Relaxed structures: La3Zn2Sn2

Films of La3Zn2Sn2 were cut with (010) or (100) faces. Each has the bulk's composition, and bare surfaces. Indices refer to the conventional cell of the ordered crystal (Immm). The in-plane lattice was held at the bulk's, and all atoms relaxed.

The (010) surface of La3Zn2Sn2 (Immm), 9.0 Å film, relaxed in r2SCAN:
28
Lattice="4.4732 0 0 0 19.3801 0 0 0 19.7536" pbc="T T F"
La 0 5.906 6.252
La 0 13.474 6.252
La 2.237 9.69 6.447
Sn 0 2.757 6.953
Sn 0 16.623 6.953
Zn 2.237 1.26 7.097
Zn 2.237 18.12 7.097
Zn 0 8.467 8.228
Zn 0 10.913 8.228
Sn 2.237 6.927 8.289
Sn 2.237 12.454 8.289
La 0 0 8.946
La 2.237 3.679 9.106
La 2.237 15.701 9.106
La 0 6.011 10.648
La 0 13.369 10.648
La 2.237 9.69 10.807
Zn 2.237 1.223 11.526
Sn 0 2.763 11.464
Sn 0 16.617 11.464
Zn 2.237 18.157 11.526
Zn 0 8.43 12.656
Zn 0 10.95 12.656
Sn 2.237 6.933 12.8
Sn 2.237 12.448 12.8
La 0 0 13.307
La 2.237 3.784 13.501
La 2.237 15.596 13.501

The (010) surface of La3Zn2Sn2 (Immm), 9.0 Å film, relaxed in PBEsol:
28
Lattice="4.4275 0 0 0 19.2483 0 0 0 19.7536" pbc="T T F"
La 0 5.861 6.333
La 0 13.387 6.333
La 2.214 9.624 6.496
Sn 0 2.759 7.096
Sn 0 16.489 7.096
Zn 2.214 1.253 7.278
Zn 2.214 17.995 7.278
Sn 2.214 6.902 8.308
Zn 0 8.413 8.285
Zn 0 10.835 8.285
Sn 2.214 12.346 8.308
La 0 0 9.061
La 2.214 3.726 9.181
La 2.214 15.523 9.181
La 0 5.899 10.573
La 0 13.35 10.573
La 2.214 9.624 10.693
Sn 0 2.722 11.446
Sn 0 16.526 11.446
Zn 2.214 1.211 11.469
Zn 2.214 18.037 11.469
Zn 0 8.371 12.475
Zn 0 10.877 12.475
Sn 2.214 6.865 12.658
Sn 2.214 12.383 12.658
La 0 0 13.258
La 2.214 3.763 13.421
La 2.214 15.485 13.421

The (100) surface of La3Zn2Sn2 (Immm), 8.9 Å film, relaxed in r2SCAN:
28
Lattice="4.6319 0 0 0 19.3801 0 0 0 19.6412" pbc="T T F"
Zn 2.316 1.228 6.38
La 0 3.69 6.376
La 0 15.69 6.376
Zn 2.316 18.152 6.38
Sn 0 7.1 6.604
Sn 0 12.28 6.604
La 2.316 9.69 6.796
La 0 0 8.579
Sn 2.316 2.899 8.553
Sn 2.316 16.481 8.553
La 2.316 6.2 8.748
La 2.316 13.18 8.748
Zn 0 8.488 8.93
Zn 0 10.892 8.93
Zn 2.316 1.202 10.711
Zn 2.316 18.178 10.711
La 0 3.49 10.893
La 0 15.891 10.893
Sn 0 6.791 11.088
La 2.316 9.69 11.063
Sn 0 12.589 11.088
La 0 0 12.845
Sn 2.316 2.59 13.037
Sn 2.316 16.79 13.037
La 2.316 6 13.265
Zn 0 8.462 13.261
Zn 0 10.918 13.261
La 2.316 13.38 13.265

The (100) surface of La3Zn2Sn2 (Immm), 8.9 Å film, relaxed in PBEsol:
28
Lattice="4.5024 0 0 0 19.2483 0 0 0 19.6412" pbc="T T F"
Zn 2.251 1.224 6.4
La 0 3.685 6.422
La 0 15.564 6.422
Zn 2.251 18.025 6.4
Sn 0 7.055 6.597
Sn 0 12.193 6.597
La 2.251 9.624 6.821
La 0 0 8.601
Sn 2.251 2.845 8.587
Sn 2.251 16.404 8.587
La 2.251 6.112 8.759
La 2.251 13.136 8.759
Zn 0 8.424 8.916
Zn 0 10.824 8.916
Zn 2.251 1.2 10.726
Zn 2.251 18.048 10.726
La 0 3.512 10.882
La 0 15.736 10.882
La 2.251 9.624 11.041
Sn 0 6.779 11.054
Sn 0 12.469 11.054
La 0 0 12.82
Sn 2.251 2.569 13.044
Sn 2.251 16.679 13.044
La 2.251 5.94 13.219
Zn 0 8.401 13.241
Zn 0 10.848 13.241
La 2.251 13.309 13.219
